CaMgSbCl (R-3m)

This crystal was modelled from CaZnAsCl (R-3m) by replacing Zn by Mg, then replacing As by Sb.

Structure relaxed by HSE06+D3 in the program VASP. Also run on that structure: the hybrid DD-r2SCANH+SOC (our DFT code). Relaxed separately: r2SCAN+D3(BJ) (our DFT code) and the machine-learned potential PET-OMAD-S+D3(BJ).

Computing times, on virtual CPUs of a shared AMD EPYC server
Method | k-points | One run
HSE06+D3 (VASP) | 3×3×3 | not given
r2SCAN+D3(BJ) (our DFT code) | 6×6×6 | 71 s on 1 CPU
DD-r2SCANH+SOC (our DFT code) | 3×3×3 | 92 s on 4 CPUs
PET-OMAD-S+D3(BJ) | n/a | under 1 s on 1 CPU
One run is the wall time to compute the 8-atom cell from scratch, at fixed geometry with those k-points, plus any analysis of its bands, orbitals and charges, which differs between methods. One run of DD-r2SCANH+SOC (our DFT code) leaves out the run for its permittivity. Semilocal runs correct the energies, forces and stresses of HSE06+D3 (VASP) for a coarse k-mesh, and a single run's time leaves them out.

HSE06+D3 (VASP): In tests on layered crystals, this functional mostly had a layer's own lattice within 1%, but put the layers 2 to 3% too far apart. DD-r2SCANH is a dielectric-dependent global hybrid on r2SCAN, whose share of exact exchange is 1/ε∞. By the cell's electronic permittivity in r2SCAN, 1/ε∞ is 16.6%. The HSE06+D3 k-mesh is coarse, which can put its gap about 0.1 eV off.

Property | Method and value
Band gap (eV) | HSE06+D3 gives 2.11, r2SCAN+D3(BJ) gives 1.88, DD-r2SCANH+SOC gives 2.44
Formation energy (eV/atom) | r2SCAN+D3(BJ) gives −1.586, PET-OMAD-S+D3(BJ) gives −1.407
Volume per atom (Å³) | HSE06+D3 gives 26.86, r2SCAN+D3(BJ) gives 26.71, PET-OMAD-S+D3(BJ) gives 25.25
Bulk modulus (GPa) | PET-OMAD-S+D3(BJ) gives 46
Harmonic-mean electron mass (m_e) | r2SCAN+D3(BJ) gives 0.352
Harmonic-mean hole mass (m_e) | r2SCAN+D3(BJ) gives 0.46
Shear modulus (GPa) | PET-OMAD-S+D3(BJ) gives 25
Highest TO phonon at Γ (cm⁻¹) | HSE06+D3 gives 270, r2SCAN+D3(BJ) gives 270, PET-OMAD-S+D3(BJ) gives 267

In HSE06+D3 the gap is indirect; the valence edge is mainly Sb p.

At 0 K, HSE06+D3 finds no imaginary vibration at the zone centre.

The crystal is trigonal, R-3m (No. 166, hexagonal axes), with a = 4.608 Å, c = 35.046 Å. Its sites are Cl 6c (0, 0, 0.1951); Ca 6c (0, 0, 0.1093); Mg 6c (0, 0, 0.3056); Sb 6c (0, 0, 0.3880). Ca has 4 Cl at 2.85 to 3.01 and 3 Sb at 3.28 Å; Mg has 4 Sb at 2.82 to 2.89 Å.